Trigonal TiPt3Se4Te4 from first principles

This crystal was modelled from SnPt3Se4Te4 (P3m1; itself made from PtSe2 by substitution) by replacing Sn by Ti.

VASP relaxed the cell in PBE+D3(BJ), with PBE PAW potentials (Ti_sv, Se, Te, Pt), a 450 eV cutoff, Gaussian smearing of 0.1 eV.

Computing times, on virtual CPUs of a shared server
Method | k-points | One run
PBE+D3(BJ) (VASP) | 9×9×2 | 4.2 min on 1 CPU
One run is the wall time to compute the 12-atom cell from scratch, at fixed geometry with those k-points, plus any analysis of its bands, orbitals and charges, which differs between methods.

The density of states is a broadened average over interpolated bands, and can be 20% or more from the value at the Fermi level itself.

Trigonal, P3m1 (No. 156), with a = 3.838 Å, c = 21.016 Å
Se 1c (2/3, 1/3, 0.3302), 1b (1/3, 2/3, 0.6743), 1c (2/3, 1/3, 0.5698), 1c (2/3, 1/3, 0.7926)
Ti 1a (0, 0, 0.9937)
Te 1b (1/3, 2/3, 0.2005), 1c (2/3, 1/3, 0.0733), 1b (1/3, 2/3, 0.4407), 1b (1/3, 2/3, 0.9145)
Pt 1a (0, 0, 0.2689), 1a (0, 0, 0.5083), 1a (0, 0, 0.7333)

Property | PBE+D3(BJ)
Formation energy (eV/atom) | −0.447
Volume per atom (Å³) | 22.34
Density of states within 0.4 eV of E_F (states/eV per atom) | 0.35

It has no band gap in PBE+D3(BJ). Local-orbital optB88-vdW in the program CP2K disagrees on the volume per atom, giving 24.91 Å³.